Relaxed structures: InAl3O6

One point defect at a time was put into InAl3O6: O vacancy (4-fold site); Al vacancy (site 3 of 3); In vacancy. The perfect cell has 40 atoms. Its lattice was held, and the atoms relaxed.

A neutral O vacancy (4-fold site) in InAl3O6 (R3), 40-atom cell, relaxed in PBEsol (VASP):
39
Lattice="-4.9646 -2.8663 4.4406 4.9646 -2.8663 4.4406 0 5.7326 4.4406" pbc="T T T"
Al 0.002 -0.006 2.11
O 0.838 -1.326 3.211
O -1.592 -0.069 3.202
O 0.765 1.425 3.188
Al -2.428 -1.439 4.129
Al 0.064 2.895 4.062
Al 2.404 -1.388 4.167
In -0.22 0.36 5.191
O -3.375 -2.566 5.535
O 1.581 -2.564 5.532
O 3.889 -1.673 5.549
O -1.057 -1.622 5.521
O -0.527 4.068 5.544
O -3.013 -0.093 5.557
O 1.905 -0.111 5.557
O 1.4 2.62 5.55
Al 0.001 -2.836 6.447
Al -2.53 1.407 6.538
Al 2.499 1.395 6.465
Al -2.478 -1.452 6.869
Al 2.474 -1.452 6.87
Al 0.075 2.909 6.959
O -1.682 2.762 7.631
O 0.859 -4.215 7.674
O -1.579 -2.923 7.668
O 0.742 -1.485 7.68
O -1.671 0.07 7.722
O 3.333 0.05 7.704
O -4.042 1.425 7.697
O 0.909 1.373 7.69
O 3.216 2.821 7.674
Al 0.011 -0.026 8.605
In 0 -2.917 9.305
In 2.501 1.446 9.334
In -2.471 1.42 9.401
O -0.86 -1.149 10.009
O 1.455 -0.219 9.994
O -0.507 1.32 9.995
Al -0.004 0.023 11.341

A neutral Al vacancy (site 3 of 3) in InAl3O6 (R3), 40-atom cell, spin-polarized, relaxed in PBEsol (VASP):
{"group": "R3", "cell": {"a": 9.929, "c": 13.322}, "sites": [["Al", "3a", 0, 0, 0.148], ["Al", "3a", 0, 0, 0.8466], ["Al", "9b", 0.0016, 0.5017, 0.6455], ["Al", "9b", 0.0063, 0.4992, 0.1532], ["Al", "9b", 0.0069, 0.5058, 0.8499], ["In", "3a", 0, 0, 0.364], ["In", "9b", 0.0199, 0.5106, 0.3641], ["O", "9b", 0.006, 0.1885, 0.5736], ["O", "9b", 0.0074, 0.6726, 0.58], ["O", "9b", 0.0277, 0.8491, 0.0831], ["O", "9b", 0.0356, 0.3538, 0.08], ["O", "9b", 0.1455, 0.6794, 0.0855], ["O", "9b", 0.1593, 0.4915, 0.579], ["O", "9b", 0.161, 0.0082, 0.242], ["O", "9b", 0.1636, 0.1342, 0.7629]]}
